Relaxed structures: Hf4C2AsTe

In Hf4C2AsTe, one Hf atom in 16 (site 1 of 2) was replaced by Ti or Zr. All runs used one cell of 32 atoms, in which the atoms and the lattice relaxed.

Hf4C2AsTe (P-6m2), relaxed in PBEsol:
{"group": "P-6m2", "cell": {"a": 3.431, "c": 12.741}, "sites": [["As", "1a", 0, 0, 0], ["C", "2i", "2/3", "1/3", 0.2406], ["Hf", "2g", 0, 0, 0.3332], ["Hf", "2h", "1/3", "2/3", 0.1458], ["Te", "1d", "1/3", "2/3", 0.5]]}

Hf4C2AsTe (P-6m2), relaxed in HSE06:
{"group": "P-6m2", "cell": {"a": 3.463, "c": 12.776}, "sites": [["As", "1a", 0, 0, 0], ["C", "2i", "2/3", "1/3", 0.2404], ["Hf", "2g", 0, 0, 0.3331], ["Hf", "2h", "1/3", "2/3", 0.1452], ["Te", "1d", "1/3", "2/3", 0.5]]}

Ti substituting for Hf (site 1 of 2) in Hf4C2AsTe (P-6m2), 1 in 16, relaxed in r2SCAN:
{"group": "P3m1", "cell": {"a": 6.928, "c": 12.721}, "sites": [["As", "1a", 0, 0, 0.0004], ["As", "3d", 0.0002, 0.5001, 0.0007], ["C", "1b", "1/3", "2/3", 0.2415], ["C", "1b", "1/3", "2/3", 0.7595], ["C", "3d", 0.3301, 0.1651, 0.2419], ["C", "3d", 0.3339, 0.167, 0.7592], ["Hf", "1a", 0, 0, 0.667], ["Hf", "1c", "2/3", "1/3", 0.1455], ["Hf", "1c", "2/3", "1/3", 0.8551], ["Hf", "3d", 0.0011, 0.5006, 0.6665], ["Hf", "3d", 0.1653, 0.3306, 0.1465], ["Hf", "3d", 0.1667, 0.3335, 0.8551], ["Hf", "3d", 0.5005, 0.001, 0.3331], ["Te", "1c", "2/3", "1/3", 0.4995], ["Te", "3d", 0.1646, 0.3292, 0.4979], ["Ti", "1a", 0, 0, 0.329]]}

Ti substituting for Hf (site 1 of 2) in Hf4C2AsTe (P-6m2), 1 in 16, relaxed in PBEsol:
{"group": "P3m1", "cell": {"a": 6.843, "c": 12.705}, "sites": [["As", "1a", 0, 0, 0.0004], ["As", "3d", 0, 0.5, 0.0008], ["C", "1b", "1/3", "2/3", 0.2416], ["C", "1b", "1/3", "2/3", 0.7591], ["C", "3d", 0.3295, 0.1648, 0.2426], ["C", "3d", 0.3338, 0.1669, 0.7588], ["Hf", "1a", 0, 0, 0.6664], ["Hf", "1c", "2/3", "1/3", 0.1469], ["Hf", "1c", "2/3", "1/3", 0.8541], ["Hf", "3d", 0.0009, 0.5004, 0.6657], ["Hf", "3d", 0.1655, 0.3309, 0.1475], ["Hf", "3d", 0.1668, 0.3336, 0.8542], ["Hf", "3d", 0.5003, 0.0005, 0.3338], ["Te", "1c", "2/3", "1/3", 0.4994], ["Te", "3d", 0.1644, 0.3289, 0.4976], ["Ti", "1a", 0, 0, 0.3297]]}

Ti substituting for Hf (site 1 of 2) in Hf4C2AsTe (P-6m2), 1 in 16, relaxed in HSE06:
{"group": "P3m1", "cell": {"a": 6.906, "c": 12.733}, "sites": [["As", "1a", 0, 0, 0.0003], ["As", "3d", 0.5001, 0.0001, 0.0008], ["C", "1b", "1/3", "2/3", 0.2416], ["C", "1b", "1/3", "2/3", 0.7593], ["C", "3d", 0.3286, 0.1643, 0.2425], ["C", "3d", 0.3339, 0.1669, 0.7589], ["Hf", "1a", 0, 0, 0.6664], ["Hf", "1c", "2/3", "1/3", 0.1463], ["Hf", "1c", "2/3", "1/3", 0.8547], ["Hf", "3d", 0.0011, 0.5005, 0.6657], ["Hf", "3d", 0.1655, 0.3309, 0.1468], ["Hf", "3d", 0.1668, 0.3335, 0.8548], ["Hf", "3d", 0.5003, 0.0006, 0.3339], ["Te", "1c", "2/3", "1/3", 0.4994], ["Te", "3d", 0.1644, 0.3287, 0.4976], ["Ti", "1a", 0, 0, 0.329]]}

Zr substituting for Hf (site 1 of 2) in Hf4C2AsTe (P-6m2), 1 in 16, relaxed in r2SCAN:
{"group": "P3m1", "cell": {"a": 6.95, "c": 12.771}, "sites": [["As", "1a", 0, 0, 0.9999], ["As", "3d", 0.0007, 0.5004, 0.9998], ["C", "1b", "1/3", "2/3", 0.2401], ["C", "1b", "1/3", "2/3", 0.7599], ["C", "3d", 0.3332, 0.1666, 0.76], ["C", "3d", 0.337, 0.1685, 0.239], ["Hf", "1a", 0, 0, 0.6676], ["Hf", "1c", "2/3", "1/3", 0.1438], ["Hf", "1c", "2/3", "1/3", 0.8553], ["Hf", "3d", 0.1663, 0.3326, 0.1449], ["Hf", "3d", 0.1667, 0.3334, 0.8552], ["Hf", "3d", 0.5, 0, 0.6679], ["Hf", "3d", 0.5001, 0.0003, 0.332], ["Te", "1c", "2/3", "1/3", 0.5], ["Te", "3d", 0.1673, 0.3345, 0.5009], ["Zr", "1a", 0, 0, 0.3343]]}

Zr substituting for Hf (site 1 of 2) in Hf4C2AsTe (P-6m2), 1 in 16, relaxed in PBEsol:
{"group": "P3m1", "cell": {"a": 6.866, "c": 12.751}, "sites": [["As", "1a", 0, 0, 0.9999], ["As", "3d", 0.0007, 0.5004, 0.9998], ["C", "1b", "1/3", "2/3", 0.2405], ["C", "1b", "1/3", "2/3", 0.7595], ["C", "3d", 0.3332, 0.1666, 0.7596], ["C", "3d", 0.3363, 0.1681, 0.2395], ["Hf", "1a", 0, 0, 0.6669], ["Hf", "1c", "2/3", "1/3", 0.1448], ["Hf", "1c", "2/3", "1/3", 0.8544], ["Hf", "3d", 0.1664, 0.3328, 0.1458], ["Hf", "3d", "1/6", 0.3333, 0.8543], ["Hf", "3d", 0.5, 0, 0.6671], ["Hf", "3d", 0.5002, 0.0004, 0.3328], ["Te", "1c", "2/3", "1/3", 0.5], ["Te", "3d", 0.1672, 0.3344, 0.5008], ["Zr", "1a", 0, 0, 0.3348]]}

Zr substituting for Hf (site 1 of 2) in Hf4C2AsTe (P-6m2), 1 in 16, relaxed in HSE06:
{"group": "P3m1", "cell": {"a": 6.929, "c": 12.783}, "sites": [["As", "1a", 0, 0, 0.9999], ["As", "3d", 0.0006, 0.5003, 0.9999], ["C", "1b", "1/3", "2/3", 0.2403], ["C", "1b", "1/3", "2/3", 0.7597], ["C", "3d", 0.3332, 0.1666, 0.7598], ["C", "3d", 0.3361, 0.1681, 0.2394], ["Hf", "1a", 0, 0, 0.6669], ["Hf", "1c", "2/3", "1/3", 0.1444], ["Hf", "1c", "2/3", "1/3", 0.855], ["Hf", "3d", 0.0001, 0.5, 0.6671], ["Hf", "3d", 0.1663, 0.3326, 0.1453], ["Hf", "3d", 0.1667, 0.3334, 0.8549], ["Hf", "3d", 0.5001, 0.0003, 0.3328], ["Te", "1c", "2/3", "1/3", 0.4999], ["Te", "3d", 0.1671, 0.3342, 0.5007], ["Zr", "1a", 0, 0, 0.3346]]}
